Relaxed structures: USbTe

In USbTe, one Te atom in 8 was replaced by Se, Br or Bi. All runs used one cell of 24 atoms, in which the atoms and the lattice relaxed.

Se substituting for Te in USbTe (P4/nmm), 1 in 8, spin-polarized, relaxed in PBEsol:
{"group": "I4mm", "cell": {"a": 8.463, "c": 17.551}, "sites": [["Sb", "8d", 0, 0.2494, 0.2506], ["Sb", "8d", 0, 0.2496, 0.7494], ["Se", "2a", 0, 0, 0.9317], ["Te", "2a", 0, 0, 0.4311], ["Te", "4b", 0, 0.5, 0.4327], ["Te", "8c", 0.25, 0.25, 0.5678], ["U", "2a", 0, 0, 0.1091], ["U", "2a", 0, 0, 0.6114], ["U", "4b", 0, 0.5, 0.1132], ["U", "8c", 0.243, 0.243, 0.8884]]}

Br substituting for Te in USbTe (P4/nmm), 1 in 8, spin-polarized, relaxed in PBEsol:
{"group": "I4mm", "cell": {"a": 8.485, "c": 17.643}, "sites": [["Br", "2a", 0, 0, 0.4332], ["Sb", "8d", 0, 0.2494, 0.2498], ["Sb", "8d", 0, 0.2499, 0.7503], ["Te", "2a", 0, 0, 0.9318], ["Te", "4b", 0, 0.5, 0.4326], ["Te", "8c", 0.249, 0.249, 0.5671], ["U", "2a", 0, 0, 0.1121], ["U", "2a", 0, 0, 0.6143], ["U", "4b", 0, 0.5, 0.1134], ["U", "8c", 0.2493, 0.2493, 0.3869]]}

Bi substituting for Te in USbTe (P4/nmm), 1 in 8, spin-polarized, relaxed in PBEsol:
{"group": "I4mm", "cell": {"a": 8.507, "c": 17.628}, "sites": [["Bi", "2a", 0, 0, 0.9304], ["Sb", "8d", 0, 0.2501, 0.7506], ["Sb", "8d", 0, 0.2502, 0.2497], ["Te", "2a", 0, 0, 0.433], ["Te", "4b", 0, 0.5, 0.4323], ["Te", "8c", 0.25, 0.25, 0.0677], ["U", "2a", 0, 0, 0.1134], ["U", "2a", 0, 0, 0.6137], ["U", "4b", 0, 0.5, 0.1129], ["U", "8c", 0.2482, 0.2482, 0.3868]]}
